Relaxed structures: NbWS2Te2

Biaxial strain was applied to NbWS2Te2 in the (0001) plane. Positive strain is tensile. Indices refer to the conventional cell of the ordered crystal (P-6m2). The atoms and the rest of the lattice relaxed, so that the only stress is the imposed one.

NbWS2Te2 (P-6m2), -1.2% biaxial strain in the (0001) plane, relaxed in rev-vdW-DF2 (VASP):
{"group": "P-6m2", "cell": {"a": 3.373, "c": 13.117}, "sites": [["Nb", "1b", 0, 0, 0.5], ["S", "2i", "2/3", "1/3", 0.3817], ["Te", "2g", 0, 0, 0.1454], ["W", "1e", "2/3", "1/3", 0]]}

NbWS2Te2 (P-6m2), -2.4% biaxial strain in the (0001) plane, relaxed in rev-vdW-DF2 (VASP):
{"group": "P-6m2", "cell": {"a": 3.332, "c": 13.159}, "sites": [["Nb", "1b", 0, 0, 0.5], ["S", "2i", "2/3", "1/3", 0.3811], ["Te", "2g", 0, 0, 0.1464], ["W", "1e", "2/3", "1/3", 0]]}

NbWS2Te2 (P-6m2), -3.6% biaxial strain in the (0001) plane, relaxed in rev-vdW-DF2 (VASP):
{"group": "P-6m2", "cell": {"a": 3.291, "c": 13.196}, "sites": [["Nb", "1b", 0, 0, 0.5], ["S", "2i", "2/3", "1/3", 0.3804], ["Te", "2g", 0, 0, 0.1476], ["W", "1e", "2/3", "1/3", 0]]}

NbWS2Te2 (P-6m2), -3.6% biaxial strain in the (0001) plane, other dimensions held, relaxed in rev-vdW-DF2 (VASP):
{"group": "P-6m2", "cell": {"a": 3.291, "c": 13.034}, "sites": [["Nb", "1b", 0, 0, 0.5], ["S", "2i", "2/3", "1/3", 0.3792], ["Te", "2g", 0, 0, 0.1492], ["W", "1e", "2/3", "1/3", 0]]}
